Relaxed structures: Si4GeC3

A uniaxial stress strained Si4GeC3 along [010]. Positive strain is tensile. Indices refer to the conventional cell of the ordered crystal (Cm). The atoms and the rest of the lattice relaxed, so that the only stress is the imposed one.

Si4GeC3 (Cm), -1.5% uniaxial strain along [010], relaxed in PBE (VASP):
{"group": "Cm", "cell": {"a": 12.418, "b": 3.17, "c": 5.822, "beta": 117.54}, "sites": [["C", "2a", 0.0619, 0.5, 0.9035], ["C", "2a", 0.3037, 0, 0.9648], ["C", "2a", 0.3234, 0.5, 0.4915], ["Ge", "2a", 0.0663, 0, 0.4056], ["Si", "2a", 0.2487, 0.5, 0.0824], ["Si", "2a", 0.2709, 0, 0.5981], ["Si", "2a", 0.4768, 0, 0.1035], ["Si", "2a", 0.4983, 0.5, 0.7007]]}

Si4GeC3 (Cm), -0.75% uniaxial strain along [010], relaxed in PBE (VASP):
{"group": "Cm", "cell": {"a": 12.403, "b": 3.194, "c": 5.815, "beta": 117.5}, "sites": [["C", "2a", 0.0617, 0.5, 0.9028], ["C", "2a", 0.3037, 0, 0.965], ["C", "2a", 0.3233, 0.5, 0.4919], ["Ge", "2a", 0.0662, 0, 0.4045], ["Si", "2a", 0.2487, 0.5, 0.0824], ["Si", "2a", 0.271, 0, 0.5981], ["Si", "2a", 0.477, 0, 0.1045], ["Si", "2a", 0.4984, 0.5, 0.7008]]}

Si4GeC3 (Cm), +0.75% uniaxial strain along [010], relaxed in PBE (VASP):
{"group": "Cm", "cell": {"a": 12.37, "b": 3.242, "c": 5.792, "beta": 117.43}, "sites": [["C", "2a", 0.0613, 0.5, 0.9014], ["C", "2a", 0.3036, 0, 0.9658], ["C", "2a", 0.3231, 0.5, 0.4928], ["Ge", "2a", 0.0657, 0, 0.4017], ["Si", "2a", 0.2487, 0.5, 0.0826], ["Si", "2a", 0.271, 0, 0.5981], ["Si", "2a", 0.4777, 0, 0.1069], ["Si", "2a", 0.4988, 0.5, 0.7006]]}

Si4GeC3 (Cm), +1.5% uniaxial strain along [010], relaxed in PBE (VASP):
{"group": "Cm", "cell": {"a": 12.352, "b": 3.266, "c": 5.776, "beta": 117.4}, "sites": [["C", "2a", 0.0611, 0.5, 0.9007], ["C", "2a", 0.3035, 0, 0.9666], ["C", "2a", 0.3231, 0.5, 0.4932], ["Ge", "2a", 0.0655, 0, 0.3998], ["Si", "2a", 0.2486, 0.5, 0.0828], ["Si", "2a", 0.2709, 0, 0.5979], ["Si", "2a", 0.4782, 0, 0.1089], ["Si", "2a", 0.4991, 0.5, 0.7001]]}

Si4GeC3 (Cm), +1.5% uniaxial strain along [010], other dimensions held, relaxed in PBE (VASP):
{"group": "Cm", "cell": {"a": 12.389, "b": 3.266, "c": 5.806, "beta": 117.46}, "sites": [["C", "2a", 0.061, 0.5, 0.9007], ["C", "2a", 0.3038, 0, 0.9663], ["C", "2a", 0.3231, 0.5, 0.4937], ["Ge", "2a", 0.0654, 0, 0.4004], ["Si", "2a", 0.2487, 0.5, 0.0824], ["Si", "2a", 0.2708, 0, 0.5982], ["Si", "2a", 0.4783, 0, 0.1084], ["Si", "2a", 0.4989, 0.5, 0.7]]}
